Hexagonal Cs6PAs from first principles

This crystal was modelled from K6PAs (P-6m2; itself made from K3P by substitution) by replacing K by Cs.

Structure relaxed by PBE in the program VASP. Relaxed separately: the machine-learned potential PET-OMat-S.

Computing times, on virtual CPUs of a shared server
Method | k-points | One run
PBE (VASP) | 7×7×4 | not given
MS2 (GPAW) | 7×7×4 | 4 min on 6 CPUs
PET-OMat-S | n/a | under 1 s on 1 CPU
One run is the wall time to compute the 8-atom cell from scratch, at fixed geometry with those k-points, plus any analysis of its bands, orbitals and charges, which differs between methods.

The density of states is a broadened average over interpolated bands, and can be 20% or more from the value at the Fermi level itself. The orbitals' densities at the program's own Fermi level add up to more than the PBE density of states. Two such values in three are over 10% too low, and some by half. The formation energy's elemental references include orthorhombic P.

{"space_group": "P-6m2 (No. 187)", "abc_angstrom": [6.381, 6.381, 11.267], "angles": [90, 90, 120], "sites": [["P", "1f", 0.6667, 0.3333, 0.5], ["Cs", "2h", 0.3333, 0.6667, 0.3303], ["Cs", "2i", 0.6667, 0.3333, 0.1739], ["Cs", "1b", 0, 0, 0.5], ["Cs", "1a", 0, 0, 0], ["As", "1c", 0.3333, 0.6667, 0]]}

Property | PBE | PET-OMat-S
Formation energy (eV/atom) | −0.199 | −0.208
Volume per atom (Å³) | 49.67 | 49.89
Bulk modulus (GPa) | n/a | 9
Density of states at E_F (states/eV per atom) | 0.12 | n/a

It has no band gap in PBE, and the states at the Fermi level are mainly As p and P p.

At 0 K, PET-OMat-S finds no imaginary vibration in a supercell of 32 atoms.